Relaxed structures from a DFT study of Cr on Hf's site in HfO2 (Pca21)

They can include metastable forms and reference structures, such as a clean host or a free molecule. Learned potentials proposed many of the starting structures, and made any amorphous part.

A periodic cell (CrHf31O64, charge +1, net moment 1 μB), relaxed in DD-RSH-CAM:
96
Lattice="10.4923 0 0 5.2462 -10.0601 0 5.2462 0 -10.1175" pbc="T T T"
Hf 15.906 -8.875 -10.089
Hf 13.269 -6.208 -10.082
Hf 10.66 -3.858 -10.099
Hf 15.873 -3.838 -10.101
Hf 8.043 -1.197 -10.086
Hf 18.44 -6.183 -10.031
Cr 10.864 -8.973 -9.892
O 19.956 -9.844 -8.991
O 14.577 -9.891 -8.852
O 11.908 -5.203 -8.827
O 17.146 -5.178 -8.824
O 9.289 -4.851 -8.844
O 14.524 -4.84 -8.832
O 6.703 -0.14 -8.833
O 11.973 -0.131 -8.833
O 11.221 -7.903 -8.418
O 16.471 -7.828 -8.342
O 8.591 -7.182 -8.297
O 13.838 -7.207 -8.311
O 5.977 -2.821 -8.333
O 11.223 -2.825 -8.349
O 8.597 -2.169 -8.312
O 13.842 -2.136 -8.315
Hf 18.195 -8.834 -7.559
Hf 10.324 -6.192 -7.56
Hf 7.702 -3.828 -7.55
Hf 12.945 -3.821 -7.565
Hf 5.087 -1.159 -7.593
Hf 10.348 -1.171 -7.561
Hf 12.986 -8.873 -7.55
Hf 15.556 -6.188 -7.549
O 9.073 -9.873 -6.372
O 14.326 -9.879 -6.329
O 6.438 -5.189 -6.305
O 11.685 -5.185 -6.302
O 9.071 -4.86 -6.321
O 14.301 -4.842 -6.305
O 6.456 -0.163 -6.323
O 11.695 -0.162 -6.288
O 7.135 -7.861 -5.804
O 12.372 -7.852 -5.822
O 9.76 -7.218 -5.799
O 14.999 -7.212 -5.786
O 7.14 -2.839 -5.79
O 12.381 -2.823 -5.796
O 4.514 -2.159 -5.799
O 9.765 -2.184 -5.81
Hf 10.644 -8.889 -5.046
Hf 15.897 -8.876 -5.034
Hf 8.031 -6.202 -5.041
Hf 13.262 -6.196 -5.036
Hf 5.397 -3.818 -5.049
Hf 10.651 -3.832 -5.019
Hf 8.036 -1.171 -5.05
Hf 13.273 -1.155 -5.038
O 9.268 -9.882 -3.808
O 14.52 -9.878 -3.824
O 6.643 -5.204 -3.782
O 11.908 -5.204 -3.769
O 9.273 -4.864 -3.789
O 14.526 -4.843 -3.79
O 6.644 -0.189 -3.797
O 11.896 -0.18 -3.713
O 5.959 -7.856 -3.283
O 11.188 -7.866 -3.279
O 5.952 -2.847 -3.26
O 3.328 -2.204 -3.28
O 8.596 -2.204 -3.294
O 8.554 -7.214 -3.244
O 13.846 -7.219 -3.245
O 11.199 -2.852 -3.238
Hf 5.09 -6.177 -2.596
Hf 7.644 -8.855 -2.457
Hf 12.919 -8.899 -2.54
Hf 10.3 -6.209 -2.513
Hf 12.926 -3.854 -2.498
Hf 7.693 -3.84 -2.517
Hf 5.044 -1.177 -2.526
Hf 10.277 -1.148 -2.485
O 14.16 -10.01 -1.376
O 8.998 -9.924 -1.263
O 9.034 -4.868 -1.251
O 6.4 -5.245 -1.244
O 11.652 -5.2 -1.232
O 3.802 -5.016 -1.247
O 6.359 -0.154 -1.248
O 1.084 -0.063 -1.121
O 4.489 -2.239 -0.762
O 7.091 -7.88 -0.654
O 12.465 -7.864 -0.735
O 9.753 -7.238 -0.741
O 1.89 -2.836 -0.737
O 7.135 -2.848 -0.746
O 9.752 -2.206 -0.742
O 4.63 -7.539 -0.648
Hf 8.025 -1.169 -0.008

A periodic cell (CrHf31O64, net moment 2 μB), relaxed in DD-RSH-CAM:
96
Lattice="10.4923 0 0 5.2462 -10.0601 0 5.2462 0 -10.1175" pbc="T T T"
Hf 15.881 -8.872 -10.093
Hf 18.511 -6.255 -10.054
Hf 13.277 -6.187 -10.078
Hf 10.66 -3.846 -10.094
Hf 15.898 -3.85 -10.102
Hf 7.997 -1.178 -10.075
Hf 13.27 -1.166 -10.111
Cr 10.833 -8.75 -9.993
O 19.849 -9.803 -8.968
O 6.667 -0.105 -8.857
O 14.54 -9.886 -8.85
O 11.92 -5.19 -8.821
O 17.172 -5.201 -8.84
O 9.302 -4.849 -8.833
O 14.543 -4.842 -8.829
O 11.92 -0.159 -8.842
O 11.218 -7.874 -8.403
O 16.467 -7.858 -8.328
O 8.585 -7.175 -8.271
O 13.842 -7.206 -8.309
O 5.983 -2.814 -8.341
O 11.221 -2.832 -8.33
O 8.586 -2.169 -8.316
O 13.841 -2.141 -8.305
Hf 12.969 -8.88 -7.568
Hf 18.218 -8.874 -7.599
Hf 10.326 -6.184 -7.552
Hf 15.573 -6.204 -7.556
Hf 7.698 -3.841 -7.561
Hf 12.955 -3.822 -7.553
Hf 10.338 -1.172 -7.574
Hf 5.079 -1.117 -7.641
O 9.084 -9.874 -6.357
O 14.329 -9.882 -6.335
O 6.436 -5.193 -6.307
O 11.689 -5.186 -6.299
O 9.066 -4.86 -6.313
O 14.306 -4.854 -6.299
O 6.457 -0.167 -6.336
O 11.711 -0.179 -6.306
O 7.155 -7.88 -5.802
O 12.383 -7.86 -5.816
O 9.775 -7.214 -5.788
O 15.014 -7.22 -5.784
O 7.147 -2.853 -5.783
O 12.392 -2.837 -5.78
O 4.527 -2.165 -5.808
O 9.774 -2.185 -5.811
Hf 8.039 -1.178 -5.052
Hf 10.653 -8.892 -5.05
Hf 15.913 -8.889 -5.048
Hf 8.027 -6.217 -5.037
Hf 13.282 -6.21 -5.024
Hf 5.396 -3.83 -5.037
Hf 10.654 -3.832 -5.014
Hf 13.291 -1.169 -5.046
O 9.274 -9.885 -3.797
O 14.533 -9.885 -3.828
O 6.656 -5.213 -3.771
O 11.915 -5.208 -3.774
O 9.285 -4.873 -3.785
O 14.544 -4.869 -3.765
O 6.651 -0.19 -3.798
O 11.906 -0.192 -3.735
O 5.96 -7.869 -3.286
O 11.185 -7.87 -3.283
O 5.954 -2.848 -3.254
O 3.332 -2.21 -3.283
O 8.597 -2.215 -3.306
O 8.558 -7.218 -3.24
O 13.836 -7.222 -3.228
O 11.2 -2.859 -3.234
Hf 7.644 -8.869 -2.475
Hf 12.915 -8.9 -2.525
Hf 5.094 -6.229 -2.51
Hf 10.311 -6.213 -2.51
Hf 12.937 -3.865 -2.501
Hf 7.695 -3.846 -2.515
Hf 5.04 -1.188 -2.515
Hf 10.281 -1.151 -2.474
O 8.871 -0.004 -1.401
O 8.976 -9.926 -1.258
O 6.331 -0.15 -1.253
O 6.431 -5.221 -1.236
O 11.677 -5.208 -1.244
O 3.815 -4.978 -1.23
O 9.053 -4.859 -1.25
O 1.027 -0.006 -1.154
O 1.886 -2.822 -0.753
O 7.12 -7.867 -0.666
O 12.39 -7.881 -0.732
O 9.743 -7.226 -0.74
O 7.132 -2.842 -0.746
O 4.484 -2.222 -0.744
O 9.758 -2.212 -0.724
O 4.615 -7.454 -0.639

A periodic cell (CrHf31O64, charge -1, net moment 3 μB), relaxed in DD-RSH-CAM:
96
Lattice="10.4923 0 0 5.2462 -10.0601 0 5.2462 0 -10.1175" pbc="T T T"
Hf 15.882 -8.88 -10.106
Hf 18.566 -6.262 -10.087
Hf 13.264 -6.202 -10.093
Hf 15.909 -3.866 -10.107
Hf 10.651 -3.844 -10.105
Hf 7.986 -1.157 -10.116
Cr 10.837 -8.788 -9.914
O 14.523 -9.877 -8.857
O 19.817 -9.829 -8.927
O 11.906 -0.169 -8.86
O 6.657 -0.104 -8.862
O 11.914 -5.187 -8.833
O 17.162 -5.207 -8.842
O 9.292 -4.835 -8.832
O 14.535 -4.841 -8.836
O 16.452 -7.875 -8.318
O 11.206 -7.846 -8.263
O 8.57 -7.176 -8.269
O 13.834 -7.197 -8.306
O 5.968 -2.82 -8.337
O 11.21 -2.835 -8.326
O 8.567 -2.163 -8.319
O 13.83 -2.152 -8.301
Hf 12.949 -8.863 -7.562
Hf 18.211 -8.885 -7.609
Hf 10.316 -6.18 -7.551
Hf 15.576 -6.2 -7.571
Hf 7.691 -3.845 -7.575
Hf 12.948 -3.834 -7.562
Hf 10.316 -1.168 -7.592
Hf 5.072 -1.128 -7.627
O 9.081 -9.87 -6.347
O 14.327 -9.879 -6.336
O 6.435 -5.199 -6.309
O 11.689 -5.19 -6.304
O 9.053 -4.848 -6.302
O 14.311 -4.847 -6.305
O 6.452 -0.171 -6.331
O 11.707 -0.181 -6.336
O 7.16 -7.883 -5.8
O 12.407 -7.88 -5.762
O 9.781 -7.197 -5.757
O 15.021 -7.213 -5.791
O 7.143 -2.85 -5.788
O 12.394 -2.843 -5.78
O 4.53 -2.168 -5.799
O 9.776 -2.182 -5.815
Hf 15.914 -8.894 -5.062
Hf 8.041 -1.179 -5.054
Hf 13.29 -1.169 -5.055
Hf 10.655 -8.885 -5.047
Hf 8.024 -6.216 -5.027
Hf 13.292 -6.202 -5.024
Hf 5.401 -3.845 -5.031
Hf 10.651 -3.838 -5.02
O 9.277 -9.888 -3.801
O 14.536 -9.884 -3.829
O 6.67 -5.198 -3.78
O 11.912 -5.21 -3.783
O 9.292 -4.872 -3.78
O 14.54 -4.873 -3.764
O 6.657 -0.189 -3.797
O 11.905 -0.177 -3.797
O 5.951 -7.875 -3.282
O 11.177 -7.887 -3.259
O 5.948 -2.846 -3.252
O 3.325 -2.195 -3.274
O 8.588 -2.22 -3.314
O 8.551 -7.217 -3.226
O 13.816 -7.219 -3.239
O 11.197 -2.856 -3.243
Hf 7.634 -8.893 -2.476
Hf 12.928 -8.904 -2.516
Hf 5.063 -6.264 -2.45
Hf 10.309 -6.218 -2.51
Hf 7.695 -3.852 -2.517
Hf 12.937 -3.864 -2.507
Hf 5.05 -1.177 -2.519
Hf 10.303 -1.148 -2.482
O 14.155 -10.047 -1.388
O 9.026 -9.891 -1.263
O 11.685 -5.218 -1.26
O 9.054 -4.862 -1.253
O 1.155 -0.163 -1.25
O 6.362 -0.16 -1.261
O 6.439 -5.209 -1.244
O 3.816 -4.886 -1.238
O 7.128 -7.887 -0.667
O 12.384 -7.891 -0.724
O 4.549 -7.289 -0.677
O 9.756 -7.209 -0.721
O 1.901 -2.855 -0.733
O 7.132 -2.839 -0.743
O 4.496 -2.189 -0.735
O 9.763 -2.22 -0.726
Hf 8.037 -1.163 0.001

A periodic cell (CrHf31O64, charge -2, net moment 4 μB), relaxed in DD-RSH-CAM:
96
Lattice="10.4923 0 0 5.2462 -10.0601 0 5.2462 0 -10.1175" pbc="T T T"
Hf 13.265 -6.225 -10.115
Hf 18.562 -6.232 -10.108
Hf 15.914 -3.871 -10.102
Hf 10.65 -3.849 -10.111
Cr 10.713 -8.758 -9.979
O 14.517 -9.884 -8.869
O 19.722 -9.859 -8.886
O 6.65 -0.154 -8.854
O 11.879 -0.192 -8.877
O 11.901 -5.215 -8.844
O 17.143 -5.217 -8.838
O 9.271 -4.825 -8.848
O 14.525 -4.847 -8.842
O 16.451 -7.888 -8.314
O 8.576 -7.176 -8.279
O 13.834 -7.211 -8.322
O 11.208 -2.856 -8.318
O 5.957 -2.839 -8.317
O 8.573 -2.172 -8.296
O 13.832 -2.176 -8.308
O 11.234 -7.854 -7.967
Hf 12.933 -8.88 -7.567
Hf 18.208 -8.899 -7.628
Hf 15.571 -6.206 -7.582
Hf 7.69 -3.851 -7.58
Hf 12.951 -3.854 -7.576
Hf 10.314 -1.171 -7.604
Hf 5.078 -1.112 -7.644
Hf 10.311 -6.184 -7.532
O 11.726 -0.187 -6.363
O 9.101 -9.857 -6.342
O 14.349 -9.886 -6.34
O 6.44 -5.204 -6.314
O 11.706 -5.201 -6.296
O 9.059 -4.84 -6.299
O 14.322 -4.846 -6.317
O 6.472 -0.201 -6.32
O 7.177 -7.884 -5.804
O 15.041 -7.201 -5.792
O 7.163 -2.858 -5.777
O 12.409 -2.849 -5.781
O 4.544 -2.167 -5.799
O 9.796 -2.179 -5.801
O 9.795 -7.165 -5.697
O 12.477 -7.937 -5.649
Hf 10.683 -8.875 -5.059
Hf 15.927 -8.897 -5.085
Hf 8.056 -1.175 -5.058
Hf 13.308 -1.165 -5.071
Hf 8.029 -6.216 -5.023
Hf 13.306 -6.206 -5.024
Hf 5.412 -3.843 -5.043
Hf 10.665 -3.844 -5.024
O 11.906 -0.159 -3.851
O 9.292 -9.889 -3.811
O 14.543 -9.874 -3.832
O 6.682 -5.189 -3.784
O 11.922 -5.208 -3.78
O 9.301 -4.86 -3.78
O 14.548 -4.865 -3.779
O 6.667 -0.195 -3.793
O 5.958 -7.876 -3.295
O 5.954 -2.844 -3.254
O 3.334 -2.185 -3.273
O 8.594 -2.216 -3.308
O 11.179 -7.901 -3.23
O 8.564 -7.205 -3.225
O 13.821 -7.203 -3.232
O 11.207 -2.857 -3.241
Hf 7.655 -8.901 -2.49
Hf 12.947 -8.901 -2.525
Hf 5.069 -6.25 -2.465
Hf 10.315 -6.22 -2.514
Hf 12.946 -3.852 -2.503
Hf 7.703 -3.849 -2.516
Hf 5.07 -1.162 -2.526
Hf 10.324 -1.148 -2.495
O 14.202 -10.033 -1.387
O 1.347 -0.347 -1.368
O 9.099 -9.849 -1.269
O 6.445 -5.197 -1.254
O 11.697 -5.228 -1.262
O 9.062 -4.86 -1.26
O 3.83 -4.833 -1.257
O 6.411 -0.173 -1.269
O 7.142 -7.871 -0.741
O 12.399 -7.903 -0.715
O 4.498 -7.185 -0.725
O 9.783 -7.192 -0.71
O 1.933 -2.907 -0.682
O 7.144 -2.845 -0.736
O 4.517 -2.173 -0.737
O 9.786 -2.212 -0.726
Hf 10.646 -8.89 -0.002
Hf 8.044 -1.159 -0.003
Hf 2.759 -1.144 -0.013

A periodic cell (CrHf31O64, charge -3, net moment 5 μB), relaxed in DD-RSH-CAM:
96
Lattice="10.4923 0 0 5.2462 -10.0601 0 5.2462 0 -10.1175" pbc="T T T"
Hf 15.892 -8.888 -10.115
Hf 13.266 -6.22 -10.115
Hf 18.562 -6.228 -10.108
Hf 15.922 -3.855 -10.103
Hf 10.651 -3.849 -10.112
Cr 10.71 -8.766 -9.996
O 14.512 -9.88 -8.869
O 19.717 -9.853 -8.895
O 9.274 -4.832 -8.851
O 11.873 -0.201 -8.872
O 11.896 -5.222 -8.835
O 17.144 -5.222 -8.825
O 14.526 -4.844 -8.847
O 6.651 -0.148 -8.849
O 16.45 -7.891 -8.31
O 8.577 -7.175 -8.273
O 13.837 -7.21 -8.321
O 11.2 -2.865 -8.319
O 5.953 -2.84 -8.316
O 8.567 -2.165 -8.293
O 13.832 -2.172 -8.322
O 11.24 -7.846 -7.983
Hf 12.932 -8.873 -7.563
Hf 18.206 -8.898 -7.627
Hf 15.576 -6.192 -7.581
Hf 7.688 -3.849 -7.57
Hf 12.952 -3.843 -7.586
Hf 10.312 -1.175 -7.599
Hf 5.081 -1.109 -7.65
Hf 10.314 -6.184 -7.53
O 11.733 -0.186 -6.358
O 9.106 -9.857 -6.349
O 14.363 -9.873 -6.341
O 6.462 -5.238 -6.291
O 11.714 -5.201 -6.291
O 9.069 -4.844 -6.298
O 14.327 -4.842 -6.321
O 6.473 -0.202 -6.315
O 7.18 -7.888 -5.804
O 15.043 -7.2 -5.798
O 7.167 -2.863 -5.775
O 12.409 -2.84 -5.799
O 4.539 -2.166 -5.811
O 9.8 -2.178 -5.799
O 12.473 -7.93 -5.66
O 9.796 -7.172 -5.692
Hf 15.927 -8.894 -5.085
Hf 8.055 -1.169 -5.064
Hf 13.309 -1.162 -5.073
Hf 10.687 -8.879 -5.047
Hf 8.029 -6.215 -5.015
Hf 13.306 -6.198 -5.03
Hf 5.422 -3.838 -5.05
Hf 10.673 -3.842 -5.019
O 11.908 -0.161 -3.855
O 9.288 -9.892 -3.818
O 14.538 -9.867 -3.84
O 6.681 -5.187 -3.771
O 11.904 -5.245 -3.765
O 9.297 -4.858 -3.781
O 14.545 -4.869 -3.79
O 6.66 -0.204 -3.783
O 5.954 -7.873 -3.294
O 5.948 -2.852 -3.252
O 3.33 -2.181 -3.272
O 8.585 -2.203 -3.308
O 11.177 -7.911 -3.225
O 8.563 -7.208 -3.214
O 13.82 -7.205 -3.24
O 11.201 -2.861 -3.245
Hf 7.647 -8.909 -2.48
Hf 12.948 -8.896 -2.523
Hf 5.068 -6.241 -2.471
Hf 10.316 -6.216 -2.512
Hf 12.938 -3.854 -2.515
Hf 7.704 -3.836 -2.514
Hf 5.065 -1.169 -2.524
Hf 10.327 -1.145 -2.507
O 14.208 -10.022 -1.387
O 1.343 -0.354 -1.358
O 9.105 -9.846 -1.268
O 9.067 -4.858 -1.262
O 3.83 -4.838 -1.259
O 6.413 -0.172 -1.261
O 6.451 -5.211 -1.243
O 11.702 -5.238 -1.244
O 7.147 -7.87 -0.741
O 12.396 -7.902 -0.714
O 4.488 -7.188 -0.74
O 9.784 -7.194 -0.704
O 1.929 -2.906 -0.693
O 7.144 -2.846 -0.732
O 4.52 -2.171 -0.728
O 9.774 -2.217 -0.747
Hf 8.045 -1.152 -0.013
Hf 2.754 -1.149 -0.009

A periodic cell (CrHf31O64, charge -4, net moment 4 μB), relaxed in DD-RSH-CAM:
96
Lattice="10.4923 0 0 5.2462 -10.0601 0 5.2462 0 -10.1175" pbc="T T T"
Hf 18.549 -6.231 -10.107
Hf 15.888 -3.876 -10.093
Hf 10.603 -3.809 -10.102
Hf 13.31 -1.139 -10.1
Hf 13.258 -6.379 -9.978
Cr 11.178 -8.342 -9.914
O 14.529 -9.931 -8.883
O 11.845 -0.214 -8.893
O 19.657 -9.937 -8.822
O 11.869 -5.27 -8.822
O 17.139 -5.23 -8.835
O 14.52 -4.875 -8.836
O 9.263 -4.845 -8.835
O 6.648 -0.401 -8.744
O 16.428 -7.915 -8.312
O 8.538 -7.166 -8.268
O 5.922 -2.919 -8.275
O 11.218 -2.889 -8.292
O 8.611 -2.231 -8.334
O 13.837 -2.247 -8.309
O 13.85 -7.117 -8.096
O 11.049 -8 -7.884
Hf 12.889 -8.877 -7.675
Hf 18.227 -8.928 -7.653
Hf 12.956 -3.904 -7.578
Hf 7.683 -3.847 -7.583
Hf 10.307 -1.2 -7.616
Hf 5.074 -1.135 -7.625
Hf 10.293 -6.198 -7.525
Hf 15.602 -6.205 -7.549
O 14.354 -9.903 -6.384
O 11.752 -0.226 -6.396
O 9.104 -9.866 -6.323
O 6.463 -5.21 -6.281
O 11.705 -5.218 -6.284
O 9.07 -4.843 -6.305
O 14.345 -4.833 -6.285
O 6.469 -0.203 -6.281
O 7.194 -7.903 -5.843
O 15.077 -7.191 -5.758
O 7.177 -2.855 -5.782
O 12.424 -2.875 -5.774
O 4.553 -2.186 -5.766
O 9.802 -2.186 -5.796
O 9.798 -7.147 -5.704
O 12.476 -7.91 -5.642
Hf 15.919 -8.925 -5.156
Hf 10.702 -8.857 -5.083
Hf 8.05 -1.161 -5.067
Hf 13.32 -1.186 -5.085
Hf 8.035 -6.226 -5.036
Hf 13.35 -6.222 -4.993
Hf 5.429 -3.858 -5.004
Hf 10.677 -3.846 -5.017
O 14.552 -9.884 -3.858
O 11.901 -0.197 -3.886
O 9.302 -9.901 -3.832
O 6.744 -5.184 -3.755
O 11.95 -5.202 -3.765
O 9.329 -4.868 -3.784
O 6.678 -0.176 -3.785
O 14.605 -4.885 -3.742
O 5.943 -7.899 -3.466
O 8.634 -7.25 -3.33
O 5.962 -2.814 -3.259
O 3.328 -2.188 -3.269
O 8.593 -2.208 -3.301
O 11.19 -7.888 -3.222
O 13.853 -7.211 -3.203
O 11.203 -2.853 -3.236
Hf 7.638 -8.894 -2.603
Hf 12.947 -8.885 -2.517
Hf 10.294 -6.212 -2.505
Hf 12.961 -3.854 -2.484
Hf 7.705 -3.838 -2.461
Hf 5.068 -1.152 -2.536
Hf 10.32 -1.132 -2.488
Hf 5.192 -6.345 -2.382
O 14.175 -10.048 -1.407
O 1.311 -0.224 -1.364
O 9.063 -9.804 -1.306
O 6.969 -7.469 -1.301
O 6.357 -5.037 -1.254
O 9.065 -4.867 -1.264
O 6.385 -0.159 -1.278
O 11.679 -5.225 -1.249
O 3.786 -4.814 -1.222
O 4.496 -2.137 -0.752
O 12.374 -7.903 -0.707
O 4.458 -7.175 -0.702
O 9.751 -7.21 -0.686
O 1.895 -2.863 -0.696
O 7.13 -2.797 -0.709
O 9.783 -2.212 -0.728
Hf 10.625 -8.912 -0.008
Hf 2.709 -1.078 -0.026

A periodic cell (CrHf31O64, charge +1, net moment 1 μB), relaxed in HSE06:
96
Lattice="10.4923 0 0 5.2462 -10.0601 0 5.2462 0 -10.1175" pbc="T T T"
Hf 15.904 -8.879 -10.097
Hf 13.272 -6.202 -10.091
Hf 10.661 -3.861 -10.108
Hf 15.881 -3.847 -10.109
Hf 8.039 -1.19 -10.096
Hf 18.458 -6.188 -10.039
Cr 10.83 -8.952 -9.909
O 19.925 -9.831 -8.987
O 14.566 -9.878 -8.853
O 11.9 -5.213 -8.829
O 17.145 -5.194 -8.829
O 9.284 -4.84 -8.844
O 14.52 -4.828 -8.836
O 6.682 -0.135 -8.844
O 11.961 -0.144 -8.833
O 11.208 -7.904 -8.412
O 16.46 -7.841 -8.333
O 8.587 -7.175 -8.279
O 13.826 -7.195 -8.301
O 5.967 -2.83 -8.323
O 11.213 -2.833 -8.34
O 8.582 -2.156 -8.305
O 13.832 -2.13 -8.307
Hf 12.983 -8.874 -7.56
Hf 18.19 -8.839 -7.564
Hf 10.324 -6.183 -7.562
Hf 15.556 -6.185 -7.558
Hf 7.7 -3.832 -7.559
Hf 12.945 -3.824 -7.571
Hf 5.083 -1.155 -7.602
Hf 10.345 -1.168 -7.569
O 9.08 -9.861 -6.372
O 14.335 -9.866 -6.33
O 6.448 -5.2 -6.309
O 11.696 -5.195 -6.303
O 9.081 -4.845 -6.322
O 14.311 -4.832 -6.307
O 6.464 -0.176 -6.33
O 11.704 -0.175 -6.29
O 7.146 -7.871 -5.793
O 12.382 -7.861 -5.816
O 9.773 -7.209 -5.792
O 15.013 -7.201 -5.776
O 7.15 -2.848 -5.781
O 12.392 -2.833 -5.786
O 9.776 -2.175 -5.802
O 4.526 -2.15 -5.789
Hf 10.648 -8.893 -5.054
Hf 5.401 -3.825 -5.053
Hf 8.04 -1.168 -5.058
Hf 15.9 -8.88 -5.041
Hf 8.035 -6.198 -5.049
Hf 13.268 -6.195 -5.042
Hf 10.657 -3.834 -5.024
Hf 13.276 -1.153 -5.045
O 9.259 -9.867 -3.808
O 14.513 -9.87 -3.823
O 6.637 -5.219 -3.785
O 11.902 -5.216 -3.771
O 9.269 -4.854 -3.792
O 14.522 -4.835 -3.787
O 6.637 -0.201 -3.799
O 11.889 -0.194 -3.715
O 5.951 -7.868 -3.276
O 11.181 -7.878 -3.27
O 3.318 -2.192 -3.27
O 8.587 -2.196 -3.288
O 8.547 -7.203 -3.235
O 13.837 -7.212 -3.235
O 5.944 -2.856 -3.249
O 11.193 -2.861 -3.226
Hf 5.089 -6.183 -2.591
Hf 7.646 -8.857 -2.47
Hf 12.922 -8.904 -2.547
Hf 10.302 -6.207 -2.521
Hf 12.928 -3.859 -2.503
Hf 7.693 -3.845 -2.528
Hf 5.041 -1.171 -2.533
Hf 10.277 -1.148 -2.49
O 14.166 -10.009 -1.374
O 9.008 -9.909 -1.264
O 9.045 -4.857 -1.255
O 6.412 -5.258 -1.243
O 11.667 -5.218 -1.234
O 3.816 -5 -1.245
O 6.367 -0.167 -1.249
O 1.088 -0.066 -1.125
O 4.496 -2.226 -0.752
O 7.102 -7.887 -0.652
O 12.473 -7.876 -0.727
O 9.76 -7.229 -0.733
O 7.143 -2.862 -0.74
O 1.901 -2.846 -0.729
O 9.762 -2.198 -0.728
O 4.616 -7.525 -0.641
Hf 8.02 -1.173 -0.015
